Relaxed structures: CrIr

Films of CrIr with (101) faces were cut to different thicknesses. Each has the bulk's composition, and bare surfaces. Indices refer to the conventional cell of the ordered crystal (P4/mmm). On the cubic axes of the simpler crystal in which Cr and Ir aren't told apart, (101) is of the type {111}. The in-plane lattice was held at the bulk's, and all atoms relaxed.

CrIr (P4/mmm), relaxed in vdW-DF3-opt1 (Quantum ESPRESSO):
{"group": "P4/mmm", "cell": {"a": 2.653, "c": 3.653}, "sites": [["Cr", "1a", 0, 0, 0], ["Ir", "1d", 0.5, 0.5, 0.5]]}

The (101) surface of CrIr (P4/mmm), 4.3 Å film, relaxed in PBEsol (our DFT code) (doubtful: the cells may be in different spin or electronic states, so their differences needn't come from the stated change):
4
Lattice="4.5044 0 0 0 2.6415 0 0 0 15.1396" pbc="T T F"
Cr 2.921 0 6.648
Ir 0.751 1.321 6.556
Cr 1.441 0 8.492
Ir 3.611 1.321 8.583

The (101) surface of CrIr (P4/mmm), 4.3 Å film, relaxed in r2SCAN (VASP) (doubtful: the cells may be in different spin or electronic states, so their differences needn't come from the stated change):
4
Lattice="4.5188 0 0 0 2.6553 0 0 0 15.1396" pbc="T T F"
Ir 0.754 1.328 6.544
Cr 2.928 0 6.657
Cr 1.448 0 8.482
Ir 3.622 1.328 8.595

The (101) surface of CrIr (P4/mmm), 6.4 Å film, spin-polarized, relaxed in PBEsol (our DFT code) (doubtful):
6
Lattice="4.5044 0 0 0 2.6415 0 0 0 17.2793" pbc="T T F"
Cr 2.954 0 6.568
Ir 0.767 1.321 6.558
Cr 1.406 0 8.64
Ir 3.659 1.321 8.64
Cr 4.363 0 10.711
Ir 2.046 1.321 10.721

The (101) surface of CrIr (P4/mmm), 6.4 Å film, spin-polarized, relaxed in r2SCAN (VASP) (doubtful):
6
Lattice="4.5188 0 0 0 2.6553 0 0 0 17.2793" pbc="T T F"
Cr 3.296 0 6.333
Ir 1.052 1.328 6.531
Cr 1.411 0 8.64
Ir 3.67 1.328 8.64
Ir 1.77 1.328 10.749
Cr 4.045 0 10.946

The (101) surface of CrIr (P4/mmm), 8.6 Å film, relaxed in PBEsol (our DFT code) (doubtful: the cells may be in different spin or electronic states, so their differences needn't come from the stated change):
8
Lattice="4.5044 0 0 0 2.6415 0 0 0 19.4189" pbc="T T F"
Ir 0.745 1.321 6.537
Cr 2.927 0 6.626
Cr 1.442 0 8.529
Ir 3.645 1.321 8.625
Ir 2.123 1.321 10.794
Cr 4.327 0 10.89
Cr 2.841 0 12.793
Ir 0.519 1.321 12.882

The (101) surface of CrIr (P4/mmm), 8.6 Å film, relaxed in vdW-DF3-opt1 (Quantum ESPRESSO) (doubtful: the cells may be in different spin or electronic states, so their differences needn't come from the stated change):
8
Lattice="4.5149 0 0 0 2.6528 0 0 0 19.4189" pbc="T T F"
Ir 0.756 1.326 6.519
Cr 2.939 0 6.62
Cr 1.452 0 8.519
Ir 3.662 1.326 8.627
Ir 2.119 1.326 10.792
Cr 4.33 0 10.9
Cr 2.842 0 12.799
Ir 0.511 1.326 12.9

The (101) surface of CrIr (P4/mmm), 8.6 Å film, relaxed in r2SCAN (VASP) (doubtful: the cells may be in different spin or electronic states, so their differences needn't come from the stated change):
8
Lattice="4.5188 0 0 0 2.6553 0 0 0 19.4189" pbc="T T F"
Ir 0.751 1.328 6.51
Cr 2.944 0 6.629
Cr 1.466 0 8.503
Ir 3.671 1.328 8.623
Ir 2.116 1.328 10.796
Cr 4.321 0 10.916
Cr 2.842 0 12.79
Ir 0.517 1.328 12.909

The (101) surface of CrIr (P4/mmm), 10.7 Å film, spin-polarized, relaxed in PBEsol (our DFT code) (doubtful):
10
Lattice="4.5044 0 0 0 2.6415 0 0 0 21.5585" pbc="T T F"
Ir 0.76 1.321 6.547
Cr 2.941 0 6.606
Cr 1.43 0 8.582
Ir 3.66 1.321 8.628
Cr 4.362 0 10.779
Ir 2.11 1.321 10.779
Ir 0.559 1.321 12.931
Cr 2.789 0 12.977
Cr 1.279 0 14.953
Ir 3.459 1.321 15.011

The (101) surface of CrIr (P4/mmm), 10.7 Å film, spin-polarized, relaxed in r2SCAN (VASP) (doubtful):
10
Lattice="4.5188 0 0 0 2.6553 0 0 0 21.5585" pbc="T T F"
Cr 3.338 0 6.221
Ir 1.083 1.328 6.465
Cr 1.56 0 8.562
Ir 3.796 1.328 8.568
Cr 4.376 0 10.779
Ir 2.116 1.328 10.779
Cr 2.672 0 12.997
Ir 0.437 1.328 12.991
Ir 3.149 1.328 15.094
Cr 0.895 0 15.338
